Tetragonal AuScO2 from first principles

AuScO2 was built from AuAlO2 (P4mm; itself made from SnO by substitution) by replacing Al by Sc.

r2SCAN+D3(BJ): meta-GGA DFT (our DFT code), gave the structure
rVV10: plane-wave DFT (VASP), relaxed for itself
LDA: plane-wave DFT (our DFT code), relaxed for itself

Computing times, on virtual CPUs of a shared Intel Xeon (Granite Rapids) server
Method | k-points | One run
r2SCAN+D3(BJ) (our DFT code) | 10×10×9 | 38 s on 1 CPU
r2SCAN+D3(BJ) (VASP) | 10×10×9 | not given
rVV10 (VASP) | 10×10×9 | not given
LDA (our DFT code) | 10×10×9 | 8.1 s on 1 CPU
r2SCAN (our DFT code) | 10×10×9 | 15 s on 1 CPU
One run is the wall time to compute the 4-atom cell from scratch, at fixed geometry with those k-points, plus any analysis of its bands, orbitals and charges, which differs between methods.

The cell's proportions changed by 25% as it relaxed. A machine-learned potential finds that this structure, once disturbed, distorts and gains at least 486 meV per atom. The Fermi velocity is from interpolated bands, which at times puts it 10 to 20% too low. The density of states is a broadened average over interpolated bands, and can be 20% or more from the value at the Fermi level itself.

The crystal is tetragonal (P4/mmm). Its primitive cell in extended XYZ format, in Å:
4
Lattice="4.0116 0 0 0 4.0116 0 0 0 3.4977" pbc="T T T"
O 2.006 0 3.061
O 0 2.006 3.061
Sc 2.006 2.006 3.061
Au 0 0 1.312

Formation energy (eV/atom): r2SCAN+D3(BJ) gives −1.523, rVV10 gives −1.587, LDA gives −1.579
Volume per atom (Å³): r2SCAN+D3(BJ) gives 14.07, rVV10 gives 14.81, LDA gives 13.17
Density of states at E_F (states/eV per atom): r2SCAN+D3(BJ) gives 0.47, rVV10 gives 0.61, LDA gives 0.53
Mean Fermi velocity (10⁵ m/s): r2SCAN+D3(BJ) gives 2.6, rVV10 gives 2.5, LDA gives 3.1

It has no band gap in r2SCAN+D3(BJ), and the states at the Fermi level are mainly O p and Au d.